Relaxed structures: WSe2

A uniaxial stress strained WSe2 along [0001]. Positive strain is tensile. The atoms and the rest of the lattice relaxed, so that the only stress is the imposed one.

WSe2 (P63/mmc), -1.5% uniaxial strain along [0001], relaxed in PBE+D3(BJ) (VASP):
{"group": "P6_3/mmc", "cell": {"a": 3.284, "c": 12.598}, "sites": [["Se", "4f", "1/3", "2/3", 0.6165], ["W", "2c", "1/3", "2/3", 0.25]]}

WSe2 (P63/mmc), -3% uniaxial strain along [0001], relaxed in PBE+D3(BJ) (VASP):
{"group": "P6_3/mmc", "cell": {"a": 3.288, "c": 12.406}, "sites": [["Se", "4f", "1/3", "2/3", 0.6149], ["W", "2c", "1/3", "2/3", 0.25]]}

WSe2 (P63/mmc), -4.5% uniaxial strain along [0001], relaxed in PBE+D3(BJ) (VASP):
{"group": "P6_3/mmc", "cell": {"a": 3.293, "c": 12.214}, "sites": [["Se", "4f", "1/3", "2/3", 0.6133], ["W", "2c", "1/3", "2/3", 0.25]]}

WSe2 (P63/mmc), -4.5% uniaxial strain along [0001], other dimensions held, relaxed in PBE+D3(BJ) (VASP):
{"group": "P6_3/mmc", "cell": {"a": 3.281, "c": 12.214}, "sites": [["Se", "4f", "1/3", "2/3", 0.613], ["W", "2c", "1/3", "2/3", 0.25]]}
